Relaxed structures: Pb3Zr2TiO9

In Pb3Zr2TiO9, every Zr atom was replaced by Sn or Hf. Each began in the structure of Pb3Zr2TiO9, and the atoms and the lattice relaxed within its symmetry.

Pb3Zr2TiO9 (Pm), relaxed in TPSS (VASP):
{"group": "Pm", "cell": {"a": 4.204, "b": 4.074, "c": 12.295, "beta": 91.19}, "sites": [["O", "1a", 0.5534, 0, 0.8217], ["O", "1a", 0.5611, 0, 0.1423], ["O", "1a", 0.5674, 0, 0.4865], ["O", "1b", 0.0261, 0.5, 0.1431], ["O", "1b", 0.0297, 0.5, 0.484], ["O", "1b", 0.0521, 0.5, 0.8201], ["O", "1b", 0.5613, 0.5, 0.3246], ["O", "1b", 0.5641, 0.5, 0.9802], ["O", "1b", 0.5702, 0.5, 0.668], ["Pb", "1a", 0.9427, 0, 0.9998], ["Pb", "1a", 0.948, 0, 0.345], ["Pb", "1a", 0.9482, 0, 0.6882], ["Ti", "1b", 0.4873, 0.5, 0.8294], ["Zr", "1b", 0.5031, 0.5, 0.1591], ["Zr", "1b", 0.5063, 0.5, 0.5012]]}

Pb3Zr2TiO9 (Pm), relaxed in LDA+U (SIESTA):
{"group": "Pm", "cell": {"a": 4.079, "b": 4.039, "c": 12.281, "beta": 90.82}, "sites": [["O", "1a", 0.539, 0, 0.8207], ["O", "1a", 0.5439, 0, 0.1388], ["O", "1a", 0.5468, 0, 0.4821], ["O", "1b", 0.0235, 0.5, 0.1394], ["O", "1b", 0.0249, 0.5, 0.4817], ["O", "1b", 0.0364, 0.5, 0.8205], ["O", "1b", 0.5462, 0.5, 0.3246], ["O", "1b", 0.5469, 0.5, 0.9804], ["O", "1b", 0.5516, 0.5, 0.6678], ["Pb", "1a", 0.9766, 0, 0.0015], ["Pb", "1a", 0.9783, 0, 0.3468], ["Pb", "1a", 0.9788, 0, 0.691], ["Ti", "1b", 0.4997, 0.5, 0.8319], ["Zr", "1b", 0.5139, 0.5, 0.1619], ["Zr", "1b", 0.5146, 0.5, 0.5038]]}

Pb3Sn2TiO9 (Pm), relaxed in TPSS (VASP):
{"group": "Pm", "cell": {"a": 4.113, "b": 4.042, "c": 12.149, "beta": 90.64}, "sites": [["O", "1a", 0.5496, 0, 0.8228], ["O", "1a", 0.5531, 0, 0.1464], ["O", "1a", 0.5621, 0, 0.4881], ["O", "1b", 0.0209, 0.5, 0.1424], ["O", "1b", 0.0257, 0.5, 0.4834], ["O", "1b", 0.0421, 0.5, 0.8219], ["O", "1b", 0.5488, 0.5, 0.9847], ["O", "1b", 0.563, 0.5, 0.3257], ["O", "1b", 0.565, 0.5, 0.6661], ["Pb", "1a", 0.9519, 0, 0.6823], ["Pb", "1a", 0.9611, 0, 0.0004], ["Pb", "1a", 0.9625, 0, 0.3421], ["Sn", "1b", 0.5116, 0.5, 0.1584], ["Sn", "1b", 0.5152, 0.5, 0.4985], ["Ti", "1b", 0.4885, 0.5, 0.8299]]}

Pb3Sn2TiO9 (Pm), relaxed in LDA+U (SIESTA):
{"group": "Pm", "cell": {"a": 4.029, "b": 4.013, "c": 12.217, "beta": 90.33}, "sites": [["O", "1a", 0.5277, 0, 0.1361], ["O", "1a", 0.5323, 0, 0.8219], ["O", "1a", 0.5383, 0, 0.48], ["O", "1b", 0.0193, 0.5, 0.1357], ["O", "1b", 0.0238, 0.5, 0.4792], ["O", "1b", 0.0293, 0.5, 0.822], ["O", "1b", 0.5289, 0.5, 0.9839], ["O", "1b", 0.5499, 0.5, 0.6679], ["O", "1b", 0.5521, 0.5, 0.3263], ["Pb", "1a", 0.0017, 0, 0.0033], ["Pb", "1a", 0.9859, 0, 0.6904], ["Pb", "1a", 0.9923, 0, 0.347], ["Sn", "1b", 0.5163, 0.5, 0.1619], ["Sn", "1b", 0.5188, 0.5, 0.5035], ["Ti", "1b", 0.5044, 0.5, 0.8339]]}

Pb3Hf2TiO9 (Pm), relaxed in PBEsol (VASP):
{"group": "Pm", "cell": {"a": 4.149, "b": 4.047, "c": 12.111, "beta": 90.92}, "sites": [["Hf", "1b", 0.5073, 0.5, 0.1583], ["Hf", "1b", 0.5098, 0.5, 0.4988], ["O", "1a", 0.5554, 0, 0.8222], ["O", "1a", 0.5558, 0, 0.1454], ["O", "1a", 0.5618, 0, 0.4881], ["O", "1b", 0.0262, 0.5, 0.1474], ["O", "1b", 0.0294, 0.5, 0.486], ["O", "1b", 0.0546, 0.5, 0.8217], ["O", "1b", 0.5555, 0.5, 0.3247], ["O", "1b", 0.5609, 0.5, 0.9819], ["O", "1b", 0.5679, 0.5, 0.6665], ["Pb", "1a", 0.947, 0, 0.6826], ["Pb", "1a", 0.9478, 0, 0.9985], ["Pb", "1a", 0.9559, 0, 0.3418], ["Ti", "1b", 0.4858, 0.5, 0.8289]]}

Pb3Hf2TiO9 (Pm), relaxed in TPSS (VASP):
{"group": "Pm", "cell": {"a": 4.153, "b": 4.066, "c": 12.203, "beta": 90.94}, "sites": [["Hf", "1b", 0.5092, 0.5, 0.1587], ["Hf", "1b", 0.5118, 0.5, 0.4991], ["O", "1a", 0.5519, 0, 0.8221], ["O", "1a", 0.5555, 0, 0.145], ["O", "1a", 0.5606, 0, 0.4875], ["O", "1b", 0.0259, 0.5, 0.1456], ["O", "1b", 0.0289, 0.5, 0.485], ["O", "1b", 0.0476, 0.5, 0.8207], ["O", "1b", 0.5565, 0.5, 0.3247], ["O", "1b", 0.56, 0.5, 0.9821], ["O", "1b", 0.5658, 0.5, 0.6665], ["Pb", "1a", 0.9495, 0, 0.9993], ["Pb", "1a", 0.9517, 0, 0.6846], ["Pb", "1a", 0.9569, 0, 0.343], ["Ti", "1b", 0.4892, 0.5, 0.8289]]}

Pb3Hf2TiO9 (Pm), relaxed in LDA+U (SIESTA):
{"group": "Pm", "cell": {"a": 4.072, "b": 4.027, "c": 12.086, "beta": 90.67}, "sites": [["Hf", "1b", 0.5126, 0.5, 0.1597], ["Hf", "1b", 0.5134, 0.5, 0.4997], ["O", "1a", 0.5425, 0, 0.8219], ["O", "1a", 0.5486, 0, 0.1456], ["O", "1a", 0.5515, 0, 0.4868], ["O", "1b", 0.0244, 0.5, 0.1459], ["O", "1b", 0.0256, 0.5, 0.4856], ["O", "1b", 0.0378, 0.5, 0.8218], ["O", "1b", 0.547, 0.5, 0.3251], ["O", "1b", 0.5495, 0.5, 0.9831], ["O", "1b", 0.5537, 0.5, 0.6664], ["Pb", "1a", 0.9708, 0, 0.6826], ["Pb", "1a", 0.972, 0, 0.9983], ["Pb", "1a", 0.9752, 0, 0.3409], ["Ti", "1b", 0.4964, 0.5, 0.8297]]}
